Computed properties of HfGeO4 (Pmn21)

This crystal was modelled from HfTiO4 (Pmn21; itself made from TiO2 by substitution) by replacing Ti by Ge.

How was it computed?
The geometry is from PBEsol (VASP, 520 eV cutoff) under symmetry constraints. Values from the machine-learned potential MACE-MPA-0 follow a separate relaxation.

Computing times, on virtual CPUs of a shared server
Method | k-points | One run
PBEsol (VASP) | 8×5×3 | 3.3 min on 2 CPUs
MACE-MPA-0 | n/a | under 1 s on 1 CPU
One run is the wall time to compute the 12-atom cell from scratch, at fixed geometry with those k-points, plus any analysis of its bands, orbitals and charges, which differs between methods.

The relaxed crystal lies within 0.1 Å of the higher symmetry Imm2. In a test of crystals so near a higher symmetry, about one in twenty had stopped over 1 meV per atom short of its minimum. In PBEsol, the valence edge lies off the points of symmetry and was only roughly located, which at times puts the hole mass 10% or more off.

Where are the atoms?
The crystal is orthorhombic (Pmn21). Its primitive cell in POSCAR format:
HfGeO4
1.0
3.8339 0 0
0 6.1487 0
0 0 9.0169
O Ge Hf
8 2 2
Direct
0 0.2507 0.0675
0.5 0.9964 0.2627
0 0.4876 0.7583
0.5 0.2487 0.9085
0 0.7513 0.4085
0.5 0.5124 0.2583
0 0.0036 0.7627
0.5 0.7493 0.5675
0 0.2476 0.8616
0.5 0.7524 0.3616
0.5 0.2522 0.1414
0 0.7478 0.6414

Hf has 5 O at 1.92 to 2.10 Å; Ge has 5 O at 1.74 to 1.96 Å.

What is known of its stability?
At 0 K, MACE-MPA-0 finds no imaginary vibration in a supercell of 48 atoms.

What does the calculation predict?
Property | Method and value
Band gap (eV) | PBEsol gives 3.89
Formation energy (eV/atom) | PBEsol gives −2.552, MACE-MPA-0 gives −2.642
Volume per atom (Å³) | PBEsol gives 17.71, MACE-MPA-0 gives 18.26
Bulk modulus (GPa) | MACE-MPA-0 gives 119
Harmonic-mean electron mass (m_e) | PBEsol gives 0.632
Harmonic-mean hole mass (m_e) | PBEsol gives 3.23

In PBEsol the gap is indirect; the valence edge is mainly O p; the conduction edge is mainly Ge s and O s.

What has been measured?
A sample of this composition has been made, with a cell that fits I41/a (quoted by Shwetha et al., 2014).